Relaxed structures: MgCdTe2

Shear strain was applied to MgCdTe2 between [1-100] and [0001]. The strain is the decrease of the right angle between them, in hundredths of a radian. Only the atoms relaxed in the strained cells.

MgCdTe2 (P3m1), +1.5% shear strain between [1-100] and [0001], relaxed in PBE (VASP):
{"group": "Cm", "cell": {"a": 8.042, "b": 4.643, "c": 7.577, "beta": 90.86}, "sites": [["Cd", "2a", 0.1673, 0.5, 0.002], ["Mg", "2a", 0.3341, 0, 0.4973], ["Te", "2a", 0.1662, 0.5, 0.3804], ["Te", "2a", 0.3324, 0, 0.8703]]}

MgCdTe2 (P3m1), +3% shear strain between [1-100] and [0001], relaxed in PBE (VASP):
{"group": "Cm", "cell": {"a": 8.043, "b": 4.643, "c": 7.578, "beta": 91.72}, "sites": [["Cd", "2a", 0.1676, 0.5, 0.002], ["Mg", "2a", 0.3351, 0, 0.4973], ["Te", "2a", 0.1661, 0.5, 0.3804], ["Te", "2a", 0.3312, 0, 0.8703]]}

MgCdTe2 (P3m1), +4.5% shear strain between [1-100] and [0001], relaxed in PBE (VASP):
{"group": "Cm", "cell": {"a": 8.044, "b": 4.643, "c": 7.579, "beta": 92.58}, "sites": [["Cd", "2a", 0.1681, 0.5, 0.002], ["Mg", "2a", 0.336, 0, 0.4974], ["Te", "2a", 0.1658, 0.5, 0.3804], ["Te", "2a", 0.3301, 0, 0.8702]]}
